Relaxed structures from a DFT study of B on O's site in SiO2 (P3221)

They can include metastable forms and reference structures, such as a clean host or a free molecule. Learned potentials proposed many of the starting structures, and made any amorphous part.

A periodic cell (BO107Si54, charge +1), relaxed in r2SCAN:
162
Lattice="7.3794 -4.2605 -10.8317 0 8.521 -10.8317 7.3794 4.2605 10.8317" pbc="T T T"
O 5.776 5.161 -19.111
O 8.762 5.445 -17.409
O 5.839 3.633 -16.972
Si 6.27 2.253 -16.253
Si 8.747 6.354 -16.077
O 7.725 2.469 -15.598
O 10.218 6.577 -15.51
O 7.741 5.705 -14.968
Si 6.311 6.231 -14.464
Si 8.72 1.986 -14.42
Si 11.269 6.159 -14.342
O 5.45 5.005 -13.938
O 8.2 0.608 -13.77
O 10.772 4.791 -13.643
O 6.346 7.434 -13.415
O 8.768 3.126 -13.276
O 11.264 7.345 -13.254
Si 4.633 4.307 -12.705
Si 7.218 0.009 -12.636
Si 9.688 4.242 -12.568
O 8.747 5.451 -12.055
O 6.265 1.17 -12.049
O 3.718 5.421 -11.997
O 5.665 3.687 -11.621
O 3.223 7.938 -11.461
O 8.111 7.906 -11.473
O 8.101 -0.596 -11.417
O 13.027 7.947 -11.393
O 10.432 3.624 -11.272
Si 6.144 2.311 -10.916
Si 13.572 6.521 -10.86
Si 3.712 6.539 -10.823
Si 8.662 6.525 -10.848
Si 10.99 2.222 -10.699
O 7.56 2.528 -10.172
O 5.203 6.729 -10.246
O 10.108 6.772 -10.188
O 7.67 -2.785 -9.975
O 5.107 1.822 -9.78
O 12.55 5.887 -9.776
O 9.942 1.537 -9.66
O 7.657 5.986 -9.702
O 2.732 6.063 -9.636
Si 6.354 -2.183 -9.245
Si 3.686 2.042 -9.061
Si 6.195 6.233 -9.07
Si 11.136 6.219 -9.068
Si 8.493 1.869 -9.033
Si 1.259 6.252 -9.002
O 7.741 0.49 -8.506
O 5.657 4.851 -8.435
O 10.534 4.884 -8.384
O 3.203 9.095 -8.401
O 8.147 9.114 -8.403
B 6.935 -0.561 -8.211
O 11.377 7.4 -7.981
O 6.252 7.356 -7.911
O 8.724 2.942 -7.844
O 3.817 3.084 -7.834
O 1.303 7.373 -7.832
Si 12.263 8.536 -7.271
Si 9.64 4.149 -7.247
Si 4.761 4.246 -7.235
Si 2.275 8.503 -7.22
Si 7.216 8.466 -7.25
O 8.668 5.245 -6.571
O 3.838 5.385 -6.57
O 6.307 9.602 -6.557
O 11.213 1.041 -6.503
O 13.684 5.344 -6.532
O 11.262 9.558 -6.499
O 3.398 -0.641 -6.216
Si 6.546 -0.471 -6.214
O 5.753 3.628 -6.115
O 10.646 3.568 -6.124
O 8.156 7.791 -6.125
O 5.989 0.999 -5.992
O 0.849 3.614 -6.04
O 3.197 7.886 -6.046
O 8.003 -0.745 -5.557
Si 3.846 -1.991 -5.493
Si 8.647 6.412 -5.454
Si 1.366 2.239 -5.382
Si 11.182 2.228 -5.407
Si 3.769 6.514 -5.414
Si 6.223 2.402 -5.204
O 5.505 -1.627 -5.063
O 10.128 6.663 -4.863
O 7.77 2.543 -4.806
O 12.657 2.467 -4.798
O 5.239 6.777 -4.81
O 2.833 2.482 -4.744
O 7.664 5.963 -4.25
O 12.611 6.113 -4.251
O 10.202 1.809 -4.191
O 2.803 6.008 -4.223
O 5.345 10.226 -4.179
O 10.335 10.443 -4.209
O 5.332 2.212 -3.887
Si 11.122 6.265 -3.656
Si 13.64 1.982 -3.608
Si 8.732 2.06 -3.592
Si 6.214 6.285 -3.616
Si 8.804 10.56 -3.63
Si 3.777 2.127 -3.482
O 3.451 0.62 -2.986
O 10.648 4.89 -2.965
O 8.319 9.179 -2.961
O 13.109 0.616 -2.935
O 8.19 0.692 -2.935
O 5.62 4.952 -2.927
O 13.684 3.122 -2.463
O 8.716 3.198 -2.452
O 11.095 7.421 -2.52
O 6.343 7.462 -2.523
O 8.818 11.729 -2.522
O 3.637 3.228 -2.31
Si 2.416 0.05 -1.874
Si 7.268 8.601 -1.864
Si 7.232 0.049 -1.815
Si 12.142 0.015 -1.785
Si 4.697 4.324 -1.754
Si 9.67 4.323 -1.808
O 1.546 1.304 -1.381
O 6.329 9.784 -1.295
O 6.252 1.146 -1.168
O 11.146 1.152 -1.216
O 8.751 5.495 -1.196
O 3.803 5.492 -1.115
O 5.651 3.654 -0.633
O 10.562 3.669 -0.633
O 8.088 7.978 -0.623
Si 1.343 2.252 -0.1
Si 6.182 2.268 -0.001
Si 11.097 2.267 -0.046
Si 8.594 6.579 -0.01
O 12.584 2.497 0.528
O 7.643 2.496 0.645
O 2.709 2.527 0.709
O 10.02 6.857 0.685
O 7.628 10.995 0.669
O 5.022 6.752 0.852
O 10.125 1.761 1.145
O 7.554 6.02 1.089
O 5.18 1.742 1.152
Si 3.737 1.972 1.827
Si 8.662 1.98 1.79
Si 6.157 6.223 1.866
O 10.578 4.882 2.362
O 5.708 4.811 2.503
O 8.153 9.114 2.468
O 3.842 3.038 3.037
O 8.756 3.085 2.975
O 6.326 7.308 3.047
Si 9.702 4.247 3.557
Si 4.786 4.182 3.672
Si 7.253 8.475 3.651
O 8.823 5.358 4.305
O 5.744 3.577 4.824
Si 6.3 2.197 5.439
O 7.809 2.427 5.991
O 7.733 5.999 6.604

A periodic cell (BO107Si54, charge +1), relaxed in r2SCAN:
162
Lattice="7.3794 -4.2605 -10.8317 0 8.521 -10.8317 7.3794 4.2605 10.8317" pbc="T T T"
O 6.175 4.395 -18.896
O 8.511 5.472 -17.77
O 5.503 3.54 -16.561
Si 6.135 2.13 -16.084
O 7.576 2.346 -15.416
O 7.509 5.921 -15.302
Si 6.149 6.204 -14.451
Si 10.926 6.465 -14.5
Si 8.669 1.941 -14.303
O 5.671 4.803 -13.829
O 10.446 5.086 -13.82
O 8.284 0.576 -13.527
O 6.383 7.274 -13.272
O 8.756 3.151 -13.242
Si 4.744 4.19 -12.654
Si 9.665 4.327 -12.622
Si 7.239 -0.084 -12.479
O 3.841 5.368 -12.03
O 8.714 5.39 -11.883
O 6.309 1.058 -11.827
O 13.13 7.694 -11.685
O 10.715 3.689 -11.57
O 5.693 3.601 -11.494
O 3.279 7.867 -11.5
O 8.227 7.935 -11.502
O 8.01 -0.864 -11.274
Si 3.804 6.481 -10.864
Si 6.255 2.282 -10.774
Si 8.707 6.573 -10.789
O 7.734 2.602 -10.22
O 5.258 6.75 -10.223
O 10.188 6.808 -10.188
O 10.189 1.855 -9.691
O 2.811 5.971 -9.69
O 12.641 6.033 -9.673
O 8.058 -3.037 -9.642
O 7.72 6.148 -9.584
O 5.294 1.86 -9.539
Si 8.726 2.081 -9.057
Si 1.337 6.213 -9.095
Si 3.801 2.085 -8.958
Si 6.23 6.32 -9.004
Si 11.186 6.277 -9.034
B 6.04 -1.218 -8.575
O 8.144 0.702 -8.442
O 5.701 4.941 -8.356
O 10.652 4.898 -8.401
Si 7.177 -2.895 -8.309
O 3.363 9.205 -8.304
O 8.115 9.221 -8.318
O 1.428 7.408 -7.991
O 8.771 3.156 -7.858
O 11.273 7.394 -7.859
O 3.811 3.213 -7.798
O 6.222 7.452 -7.848
Si 6.957 0.197 -7.443
Si 2.332 8.52 -7.298
Si 9.696 4.315 -7.234
Si 4.738 4.385 -7.185
Si 7.166 8.576 -7.178
Si 12.263 8.391 -7.091
O 8.747 5.475 -6.652
O 11.5 9.766 -6.721
O 11.189 1.213 -6.59
O 6.258 1.407 -6.645
O 13.658 5.454 -6.56
O 3.787 5.567 -6.608
O 6.203 9.689 -6.516
O 7.772 -0.67 -6.281
O 3.197 -0.646 -6.106
O 0.757 3.697 -6.01
O 10.602 3.717 -6.037
O 5.652 3.833 -5.967
O 8.115 7.935 -6.033
O 3.021 8.001 -5.949
Si 8.451 -1.926 -5.575
Si 3.732 -2.027 -5.486
Si 1.29 2.307 -5.385
Si 11.126 2.327 -5.414
Si 6.213 2.431 -5.39
Si 8.633 6.526 -5.434
Si 3.663 6.6 -5.371
O 9.906 -1.712 -4.924
O 12.588 2.564 -4.776
O 2.743 2.534 -4.732
O 7.669 2.619 -4.713
O 10.069 6.695 -4.718
O 5.114 6.861 -4.723
O 5.069 -1.712 -4.648
O 10.008 10.096 -4.512
O 7.575 5.961 -4.357
O 5.226 1.838 -4.261
O 10.119 1.801 -4.26
O 5.009 10.485 -4.294
O 12.509 5.77 -4.165
O 2.702 6.002 -4.224
Si 6.152 6.212 -3.653
Si 8.645 10.424 -3.701
Si 3.765 1.996 -3.603
Si 8.666 2.01 -3.589
Si 13.579 2.047 -3.609
Si 11.059 6.148 -3.562
O 8.114 0.582 -3.064
O 5.598 4.814 -3.067
O 8.088 9.06 -3.051
O 3.314 0.549 -3.044
O 13.017 0.674 -2.987
O 10.506 4.79 -2.9
O 11.012 -0.887 -2.525
O 8.897 11.502 -2.528
O 3.794 3.056 -2.379
O 13.665 3.141 -2.424
O 6.323 7.228 -2.416
O 11.184 7.293 -2.429
O 8.777 2.971 -2.289
Si 2.387 -0.092 -1.893
Si 7.252 -0.032 -1.834
Si 12.154 0.038 -1.786
Si 4.753 4.229 -1.816
Si 7.258 8.398 -1.833
Si 9.688 4.152 -1.671
O 1.44 1.076 -1.296
O 6.296 1.098 -1.189
O 3.873 5.402 -1.145
O 6.289 9.457 -1.119
O 8.757 5.271 -0.997
O 11.606 1.207 -0.805
O 5.755 3.623 -0.698
O 8.289 7.834 -0.731
O 10.729 3.626 -0.54
Si 6.253 10.66 -0.061
Si 1.414 2.051 -0.021
Si 6.289 2.25 -0.05
Si 8.75 6.504 0.043
Si 3.823 6.58 -0.037
Si 11.285 2.358 0.279
O 2.869 2.425 0.566
O 7.766 2.469 0.564
O 5.28 6.839 0.606
O 7.725 10.932 0.552
O 10.215 6.788 0.659
O 5.329 1.794 1.18
O 12.548 2.847 1.244
O 7.736 6.133 1.243
O 10.189 1.787 1.308
Si 3.863 2.041 1.784
Si 8.679 2.041 1.825
Si 6.243 6.345 1.804
O 5.684 4.959 2.403
O 10.644 4.957 2.497
O 8.174 9.16 2.482
O 3.825 3.205 2.902
O 8.68 3.232 2.918
O 6.263 7.436 2.997
Si 9.652 4.32 3.604
Si 4.754 4.351 3.569
Si 7.216 8.563 3.64
O 8.744 5.461 4.275
O 5.697 3.72 4.714
Si 6.126 2.341 5.425
O 7.568 2.529 6.108
O 7.656 6.05 6.592

A periodic cell (BO47Si24, charge +3), relaxed in r2SCAN:
72
Lattice="-4.9196 -8.521 0 -9.8392 0 0 0 0 -10.8317" pbc="T T T"
Si -8.597 -6.309 -10.79
Si -3.799 -6.249 -10.805
Si -1.34 -1.855 -10.781
O -12.192 -6.167 -10.095
O -7.551 -2.867 -10.019
B -8.148 -4.214 -9.911
O -2.477 -2.581 -9.933
O -5.046 -1.848 -9.899
O -9.679 -6.948 -9.847
O -7.41 -5.48 -9.768
O -9.905 -1.519 -9.808
O -4.955 -6.622 -9.715
Si -11.101 -6.715 -9.07
Si -3.764 -2.311 -9.005
Si -8.763 -2.17 -8.951
O -9.033 -3.829 -8.672
Si -6.054 -6.175 -8.636
O -11.491 -8.113 -8.406
O -4.14 -3.718 -8.329
O -6.839 -7.472 -8.129
O -3.431 -1.131 -7.969
O -10.875 -5.583 -7.939
O -8.271 -1.371 -7.713
Si -9.924 -4.505 -7.269
Si -5.062 -4.455 -7.224
Si -7.344 -0.151 -7.106
Si -2.596 -0.051 -7.116
O -10.687 -3.228 -6.705
O -6.056 -3.367 -6.555
O -13.143 -7.51 -6.453
O -8.836 -5.128 -6.292
O -1.416 -0.747 -6.259
O -8.528 -7.747 -6.175
O -4.085 -5.077 -6.108
O -6.36 -0.789 -6.037
Si -10.772 -2.093 -5.508
Si -5.905 -2.204 -5.412
Si -8.422 -6.383 -5.319
Si -13.269 -6.337 -5.341
O -6.894 -6.1 -4.874
O -9.286 -1.975 -4.897
O -4.381 -2.024 -4.937
O -11.851 -5.945 -4.651
O -1.921 -2.499 -4.291
O -4.419 -6.818 -4.172
O -6.836 -2.563 -4.143
O -9.39 -6.53 -4.04
Si -5.907 -6.513 -3.65
Si -3.407 -2.269 -3.679
Si -8.332 -2.27 -3.629
Si -10.877 -6.391 -3.429
O -6.437 -7.88 -2.986
O -3.88 -3.595 -2.89
O -8.8 -3.601 -2.801
O -11.413 -7.73 -2.701
O -8.418 -1.024 -2.611
O -3.466 -1.027 -2.607
O -5.893 -5.329 -2.549
O -10.763 -5.288 -2.211
Si -7.467 -8.426 -1.907
Si -4.956 -4.212 -1.873
Si -12.542 -8.429 -1.782
Si -9.875 -4.061 -1.729
O -8.254 -7.115 -1.255
O -5.973 -3.075 -1.279
O -13.58 -7.38 -1.126
O -10.687 -2.857 -1.103
O -4.172 -4.818 -0.598
O -1.826 -0.475 -0.58
O -6.889 -0.67 -0.517
O -8.978 -4.674 -0.302
Si -6.224 -2.051 -0.1

A periodic cell (BO107Si54, charge +3), relaxed in r2SCAN:
162
Lattice="7.3794 -4.2605 -10.8317 0 8.521 -10.8317 7.3794 4.2605 10.8317" pbc="T T T"
O 8.771 5.282 -17.362
O 5.805 3.625 -17.023
Si 6.307 2.274 -16.295
O 7.785 2.526 -15.705
O 7.742 5.945 -15.022
Si 8.76 2.079 -14.496
Si 6.278 6.248 -14.425
Si 11.154 6.359 -14.417
O 8.242 0.681 -13.877
O 10.616 4.999 -13.751
O 5.733 4.916 -13.691
O 6.311 7.456 -13.361
O 8.727 3.201 -13.332
O 11.193 7.542 -13.292
Si 7.282 0.001 -12.802
Si 4.639 4.333 -12.668
Si 9.619 4.367 -12.654
O 6.224 1.099 -12.195
O 3.738 5.48 -12.017
O 8.636 5.493 -12.039
O 8.105 -0.525 -11.522
O 5.388 3.533 -11.439
O 10.491 3.741 -11.447
O 3.131 7.945 -11.403
O 8.009 7.959 -11.36
O 13.071 7.97 -11.439
Si 6.07 2.163 -11.029
Si 10.982 2.316 -10.886
Si 13.571 6.538 -10.872
Si 8.533 -1.899 -10.794
Si 3.685 6.556 -10.803
Si 8.597 6.555 -10.817
O 5.159 6.732 -10.172
O 10.078 6.793 -10.224
O 4.771 1.381 -10.066
O 7.272 2.369 -10.03
O 9.847 1.703 -9.911
O 12.545 5.979 -9.76
O 7.343 -2.227 -9.713
O 2.707 5.968 -9.656
O 7.634 5.999 -9.645
Si 8.523 1.951 -9.058
Si 3.558 2.136 -9.06
Si 11.111 6.284 -9.09
Si 1.234 6.202 -9.041
Si 6.172 6.236 -9.013
Si 6.237 -1.83 -8.628
O 3.123 9.048 -8.466
O 8.084 0.556 -8.37
O 5.688 4.819 -8.389
O 10.562 4.959 -8.363
O 8.068 9.048 -8.368
O 8.72 3.095 -7.953
O 11.288 7.49 -8.023
O 4.047 2.931 -7.825
O 1.309 7.267 -7.827
O 6.205 7.321 -7.813
Si 9.64 4.232 -7.258
Si 7.176 -0.106 -7.212
Si 4.876 4.201 -7.153
Si 2.292 8.406 -7.239
Si 7.161 8.44 -7.158
Si 12.094 8.56 -7.158
O 11.109 1.055 -6.58
O 8.641 5.291 -6.563
O 6.283 1.037 -6.495
O 3.83 5.242 -6.53
O 13.68 5.329 -6.533
O 6.282 9.619 -6.504
O 3.467 -0.754 -6.338
O 11.04 9.424 -6.295
O 0.87 3.582 -6.185
O 3.33 7.809 -6.162
O 8.086 -0.786 -6.088
O 10.593 3.583 -6.124
O 5.806 3.56 -6.017
O 8.154 7.817 -6.05
Si 1.418 2.222 -5.542
Si 11.145 2.223 -5.465
Si 3.839 6.462 -5.452
Si 8.716 -2.103 -5.39
Si 3.796 -2.046 -5.368
Si 8.686 6.432 -5.423
Si 6.267 2.178 -5.315
O 12.647 2.432 -4.908
O 10.206 6.576 -4.891
O 5.341 6.658 -4.896
O 5.303 -1.86 -4.833
O 10.163 -1.73 -4.792
O 2.835 2.459 -4.836
O 7.713 2.451 -4.641
O 5.229 1.703 -4.175
O 10.223 1.801 -4.198
O 7.781 6.001 -4.153
O 2.868 6.094 -4.221
O 12.701 6.147 -4.229
O 5.254 10.372 -4.182
O 10.166 10.602 -4.138
Si 13.694 1.94 -3.786
Si 11.207 6.311 -3.665
Si 3.758 2.015 -3.573
Si 6.271 6.259 -3.637
Si 8.65 10.664 -3.587
Si 8.785 2.003 -3.515
O 13.192 0.6 -3.039
O 8.171 9.228 -3.026
O 3.14 0.704 -2.873
O 5.762 4.902 -2.938
O 8.292 0.65 -2.812
O 10.809 4.962 -2.815
O 13.807 3.09 -2.649
O 6.248 7.465 -2.562
O 11.091 7.523 -2.602
O 3.8 3.206 -2.491
O 8.605 11.744 -2.39
O 8.981 3.119 -2.297
Si 12.263 0.054 -1.854
Si 7.156 8.625 -1.924
Si 7.194 0.053 -1.782
Si 4.734 4.337 -1.828
Si 9.747 4.408 -1.768
Si 2.196 0.071 -1.722
O 6.219 1.225 -1.255
O 3.82 5.534 -1.264
O 6.233 9.778 -1.29
O 11.52 1.378 -1.169
O 1.23 1.184 -1.054
O 8.83 5.505 -1.087
O 8.032 7.997 -0.707
O 5.597 3.704 -0.612
O 10.691 3.826 -0.333
Si 6.079 2.279 -0.039
Si 8.47 6.651 0.003
Si 11.074 2.197 0.076
O 7.542 2.461 0.649
O 7.639 11.019 0.628
O 2.56 2.556 0.775
O 4.966 6.81 0.765
O 9.858 6.993 0.814
B 11.508 4.317 0.881
O 9.986 1.605 1.038
O 5.057 1.725 1.074
O 12.239 3.068 1.069
O 7.45 6.028 1.057
Si 3.642 1.946 1.811
Si 8.528 1.871 1.759
Si 6.032 6.238 1.819
O 10.631 4.74 2.089
O 5.57 4.814 2.409
O 8.042 9.061 2.351
O 12.856 1.114 2.691
O 8.776 3.03 2.871
O 3.782 2.986 3.037
O 6.228 7.289 3.025
Si 9.745 4.105 3.509
Si 4.686 4.184 3.612
Si 7.19 8.453 3.583
O 9.036 5.421 4.044
O 5.697 3.636 4.744
Si 6.227 2.28 5.432
O 7.712 2.577 6.001
O 7.742 5.889 6.355

A periodic cell (BO47Si24, charge +3), relaxed in r2SCAN:
72
Lattice="-4.9196 -8.521 0 -9.8392 0 0 0 0 -10.8317" pbc="T T T"
Si -1.281 -2.204 -10.822
O -11.807 -6.098 -10.268
O -4.584 -1.67 -10.27
O -6.923 -5.883 -10.133
O -9.654 -2.093 -10.115
O -9.305 -6.782 -9.653
O -7.019 -2.42 -9.727
O -4.418 -6.713 -9.63
O -2.249 -2.684 -9.615
Si -10.799 -6.587 -9.124
Si -8.441 -2.078 -9.131
Si -5.858 -6.341 -9.007
Si -3.661 -2.152 -9.044
O -11.301 -7.892 -8.341
O -6.392 -7.606 -8.176
O -4.399 -3.349 -8.232
O -8.496 -0.901 -8.073
O -10.737 -5.37 -7.991
O -8.647 -3.464 -7.955
O -3.412 -0.936 -8.023
Si -5.124 -4.561 -7.512
Si -12.339 -8.502 -7.281
Si -7.428 -8.402 -7.239
Si -10.076 -4.216 -7.208
B -7.821 -3.903 -6.893
O -8.413 -7.291 -6.566
O -6.522 -3.591 -6.614
O -10.965 -3.108 -6.578
O -13.163 -7.396 -6.497
O -6.59 -0.953 -6.281
O -4.335 -5.033 -6.2
O -8.737 -4.742 -6.167
O -1.669 -0.589 -6.054
Si -3.623 -6.263 -5.397
Si -6.151 -2.176 -5.386
Si -1.171 -1.951 -5.383
Si -8.434 -6.318 -5.311
O -4.636 -2.108 -4.936
O -9.498 -1.835 -4.848
O -12.065 -5.785 -4.739
O -7.039 -6.027 -4.629
O -9.656 -6.597 -4.374
O -4.59 -6.827 -4.25
O -7.14 -2.633 -4.235
O -2.147 -2.504 -4.247
Si -11.096 -6.476 -3.631
Si -3.631 -2.353 -3.638
Si -8.607 -2.326 -3.577
Si -5.995 -6.62 -3.496
O -11.636 -7.933 -3.185
O -6.521 -8.046 -2.969
O -9.17 -3.712 -2.998
O -4.099 -3.731 -2.967
O -3.637 -1.124 -2.575
O -8.513 -1.186 -2.455
O -10.912 -5.576 -2.323
O -5.903 -5.535 -2.314
Si -7.553 0.001 -1.914
Si -10.002 -4.37 -1.766
Si -4.997 -4.317 -1.756
Si -2.604 -0.102 -1.826
O -13.352 -7.359 -1.217
O -8.29 -7.362 -1.173
O -11.021 -3.29 -1.155
O -5.96 -3.152 -1.186
O -6.564 -0.6 -0.78
O -8.97 -4.88 -0.627
O -4.015 -4.838 -0.579
O -1.764 -0.812 -0.632
Si -6.011 -1.955 -0.118
Si -13.302 -6.252 -0.041
Si -8.348 -6.242 -0.021

A periodic cell (BO107Si54, charge +3), relaxed in r2SCAN:
162
Lattice="7.3794 -4.2605 -10.8317 0 8.521 -10.8317 7.3794 4.2605 10.8317" pbc="T T T"
O 5.803 5.197 -19.02
O 8.801 5.377 -17.441
O 5.681 3.677 -16.871
Si 6.22 2.275 -16.26
O 7.686 2.522 -15.643
O 7.685 5.943 -15.098
Si 8.673 2.024 -14.465
Si 6.284 6.203 -14.371
Si 11.079 6.297 -14.449
O 8.146 0.612 -13.873
O 5.652 4.828 -13.839
O 10.547 4.906 -13.827
O 8.689 3.122 -13.278
O 11.207 7.399 -13.273
O 6.355 7.291 -13.193
Si 7.245 0.011 -12.676
Si 4.725 4.242 -12.646
Si 9.641 4.267 -12.647
O 6.321 1.161 -12.009
O 3.815 5.417 -12.027
O 8.719 5.427 -12
O 8.221 -0.565 -11.519
O 10.568 3.626 -11.485
O 5.654 3.656 -11.454
O 3.252 7.906 -11.471
O 13.162 7.856 -11.506
O 8.237 7.952 -11.428
Si 6.294 2.302 -10.884
Si 11.113 2.249 -10.849
Si 3.806 6.525 -10.841
Si 8.753 6.54 -10.828
O 10.243 6.731 -10.252
O 7.726 2.578 -10.23
O 5.29 6.741 -10.243
O 7.731 -2.362 -9.668
O 10.118 1.7 -9.68
O 12.713 6.016 -9.66
O 5.32 1.789 -9.648
O 2.848 5.996 -9.645
O 7.771 6.08 -9.63
Si 3.878 2.166 -9.112
Si 11.246 6.306 -9.061
Si 6.315 -2.037 -8.993
Si 8.696 2.08 -9.039
Si 1.368 6.243 -9.04
Si 6.294 6.319 -9.047
O 5.805 4.935 -8.36
O 3.274 9.132 -8.434
O 7.985 0.78 -8.333
O 10.715 4.988 -8.308
O 8.226 9.188 -8.33
O 3.636 0.782 -7.962
O 3.772 3.335 -8.048
O 11.321 7.55 -8.018
O 8.808 3.204 -7.904
O 1.424 7.351 -7.87
O 6.299 7.454 -7.899
Si 7.191 -0.331 -7.525
Si 4.814 4.322 -7.27
Si 2.369 8.499 -7.255
Si 9.73 4.338 -7.213
Si 7.228 8.567 -7.205
Si 12.203 8.608 -7.219
B 4.481 0.348 -6.903
O 11.195 1.197 -6.654
O 5.769 0.707 -6.649
O 13.665 5.444 -6.621
O 8.75 5.452 -6.586
O 6.299 9.735 -6.604
O 3.959 5.377 -6.452
O 11.205 9.724 -6.539
O 5.681 3.352 -6.28
O 7.942 -0.767 -6.179
O 3.572 -0.487 -6.191
O 0.783 3.685 -6.086
O 3.317 7.907 -6.093
O 10.607 3.676 -6.026
O 8.138 7.942 -6.027
Si 8.66 -2.055 -5.441
Si 6.128 2.112 -5.416
Si 11.149 2.274 -5.45
Si 1.277 2.357 -5.368
Si 3.821 6.571 -5.358
Si 8.687 6.556 -5.41
Si 3.856 -2.062 -5.306
O 7.644 2.128 -4.981
O 10.067 -1.667 -4.772
O 2.787 2.489 -4.815
O 12.6 2.492 -4.779
O 10.154 6.813 -4.785
O 5.277 -1.722 -4.705
O 5.263 6.843 -4.702
O 5.142 1.64 -4.267
O 10.146 1.694 -4.316
O 12.602 6.025 -4.26
O 5.14 10.29 -4.29
O 10.062 10.525 -4.291
O 7.708 5.999 -4.249
O 2.776 6.076 -4.234
Si 8.678 1.869 -3.707
Si 3.698 1.975 -3.57
Si 13.586 2.001 -3.598
Si 6.263 6.249 -3.582
Si 11.133 6.244 -3.628
Si 8.593 10.563 -3.576
O 8.169 0.525 -2.996
O 3.141 0.585 -2.997
O 13.123 0.583 -3.001
O 5.684 4.84 -3.03
O 10.578 4.853 -3.029
O 8.209 9.112 -3
O 8.672 3.081 -2.636
O 3.84 3.086 -2.435
O 13.663 3.108 -2.419
O 6.385 7.298 -2.365
O 11.184 7.331 -2.422
O 8.676 11.62 -2.368
Si 9.616 4.19 -1.916
Si 2.261 -0.02 -1.764
Si 7.27 -0.034 -1.77
Si 12.218 -0.034 -1.814
Si 4.781 4.257 -1.818
Si 7.325 8.47 -1.792
O 6.318 1.128 -1.184
O 8.654 5.296 -1.233
O 3.841 5.392 -1.18
O 1.359 1.157 -1.145
O 11.387 1.164 -1.127
O 6.398 9.61 -1.146
O 5.74 3.641 -0.675
O 10.541 3.584 -0.723
O 8.315 7.847 -0.658
Si 8.634 6.39 -0.056
Si 1.371 2.322 -0.035
Si 6.256 2.26 -0.027
Si 11.206 2.297 -0.018
Si 6.324 10.754 -0.013
O 2.836 2.516 0.592
O 7.743 2.487 0.59
O 5.18 6.781 0.641
O 7.787 11.026 0.605
O 10.104 6.376 0.666
O 12.588 2.725 0.761
O 7.637 5.986 1.137
O 10.226 1.743 1.152
O 5.286 1.786 1.173
Si 8.745 1.949 1.719
Si 3.808 2.001 1.784
Si 6.182 6.265 1.79
O 5.698 4.865 2.423
O 8.185 9.123 2.414
O 8.906 3.175 2.844
O 3.809 3.117 2.958
O 6.3 7.374 2.96
Si 4.738 4.278 3.583
Si 9.588 4.313 3.626
Si 7.212 8.555 3.569
O 8.742 5.421 4.305
O 5.665 3.692 4.772
Si 6.156 2.299 5.414
O 7.609 2.553 6.09
O 7.693 6.068 6.609

A periodic cell (BO47Si24, charge +3), relaxed in r2SCAN:
72
Lattice="-4.9196 -8.521 0 -9.8392 0 0 0 0 -10.8317" pbc="T T T"
Si -3.615 -6.138 -10.735
O -7.044 -6.358 -10.503
O -11.96 -6.056 -10.155
O -9.66 -1.943 -10.147
O -4.711 -1.824 -9.917
O -2.24 -2.762 -9.756
O -9.475 -6.817 -9.72
O -7.096 -2.895 -9.684
O -4.673 -6.029 -9.493
Si -6.248 -5.961 -9.155
Si -10.9 -6.512 -9.05
Si -8.581 -2.211 -9.054
Si -3.419 -2.015 -8.963
B -7.219 -4.114 -8.918
O -2.939 -0.589 -8.429
O -11.372 -7.839 -8.271
O -8.53 -3.802 -8.321
O -10.735 -5.287 -7.993
O -8.319 -1.103 -7.986
O -6.549 -6.884 -7.876
O -3.817 -2.98 -7.724
Si -12.393 -8.45 -7.21
Si -7.305 -8.17 -7.245
Si -9.779 -4.361 -7.15
O -10.425 -2.937 -6.817
O -13.416 -7.38 -6.614
O -6.209 -3.256 -6.558
Si -4.585 -3.51 -6.459
O -8.549 -7.623 -6.372
O -1.399 -0.507 -6.285
O -6.636 -0.658 -6.023
O -9.049 -5.053 -5.934
O -4.072 -4.886 -5.931
Si -10.766 -1.88 -5.607
Si -13.443 -6.343 -5.371
Si -6.284 -2.07 -5.396
Si -8.583 -6.462 -5.24
O -4.571 -2.268 -5.177
O -11.963 -6.252 -4.757
O -7.105 -6.164 -4.688
O -2.093 -2.549 -4.682
O -9.436 -1.674 -4.73
O -4.604 -6.838 -4.225
O -9.576 -6.961 -4.078
O -7.032 -2.409 -4.046
Si -3.452 -2.39 -3.848
Si -6.04 -6.575 -3.551
Si -11.056 -6.686 -3.485
Si -8.569 -2.249 -3.485
O -3.989 -3.709 -3.136
O -9.067 -3.711 -3.043
O -6.491 -7.942 -2.84
O -3.518 -1.156 -2.847
O -11.662 -7.956 -2.682
O -5.937 -5.369 -2.479
O -10.987 -5.464 -2.448
O -8.602 -1.22 -2.244
Si -9.983 -4.361 -1.877
Si -4.901 -4.281 -1.924
Si -2.677 -0.112 -1.912
Si -7.715 -0.059 -1.548
O -8.673 -7.584 -1.317
O -10.903 -3.192 -1.27
O -5.774 -3.095 -1.208
O -13.574 -7.505 -0.785
O -3.885 -4.861 -0.836
O -9.026 -4.99 -0.726
O -1.926 -0.833 -0.67
O -6.828 -0.798 -0.36
Si -8.58 -6.449 -0.179
Si -1.276 -2.171 -0.075
Si -5.971 -2.089 -0.001
